Crystal record: CaRuCuSi2 (F222)

This crystal was built from CaRuCuSi2 (I-4m2) by rearranging the Cu and Ru atoms into a pattern of space group F222.

r2SCAN: meta-GGA DFT (our DFT code), gave the structure
HSE06: hybrid DFT (our DFT code), at the r2SCAN geometry
MACE-MPA-0: machine-learned potential, relaxed for itself

Computing times, on virtual CPUs of a shared AMD EPYC server
Method | k-points | One run
r2SCAN (our DFT code) | 7×7×7 | 4.1 min on 1 CPU
r2SCAN (VASP) | 7×7×7 | not given
HSE06 (our DFT code) | 7×7×7 | 1.7 min on 16 CPUs
MACE-MPA-0 | n/a | under 1 s on 1 CPU
One run is the wall time to compute the 15-atom cell from scratch, at fixed geometry with those k-points, plus any analysis of its bands, orbitals and charges, which differs between methods.

HSE06 tends to make a metal's bands too wide and its moments too large, so a GGA is often nearer to measurement. The density of states is a broadened average over interpolated bands, and can be 20% or more from the value at the Fermi level itself.

The crystal is orthorhombic (F222). Its primitive cell in fractional coordinates:
a, b, c = 5.622, 5.722, 9.232 Å; α, β, γ = 98.6°, 107.73°, 60.58°
Si 0.6166 0.7483 0.9984
Si 0.9573 0.752 0.6667
Si 0.3017 0.7483 0.3349
Si 0.7093 0.248 0.6667
Si 0.0332 0.2517 0.3349
Si 0.3818 0.2517 0.9984
Ca 0.0012 0 0.0025
Ca 0.3333 0 0.6667
Ca 0.6654 0 0.3309
Cu 0.9139 0.5 0.8277
Cu 0.2528 0.5 0.5056
Cu 0.0833 0.5 0.1667
Ru 0.5833 0.5 0.1667
Ru 0.4156 0.5 0.8312
Ru 0.7511 0.5 0.5021

Formation energy (eV/atom): r2SCAN gives −0.581, MACE-MPA-0 gives −0.547
Volume per atom (Å³): r2SCAN gives 16.43, MACE-MPA-0 gives 16.81
Bulk modulus (GPa): MACE-MPA-0 gives 101
Density of states within 0.4 eV of E_F (states/eV per atom): r2SCAN gives 0.43, HSE06 gives 0.34

It has no band gap in r2SCAN. It has none in HSE06 either.

At 0 K, MACE-MPA-0 finds no imaginary vibration in a supercell of 60 atoms. In r2SCAN another ordering, of space group C2, lies 5 meV/atom lower.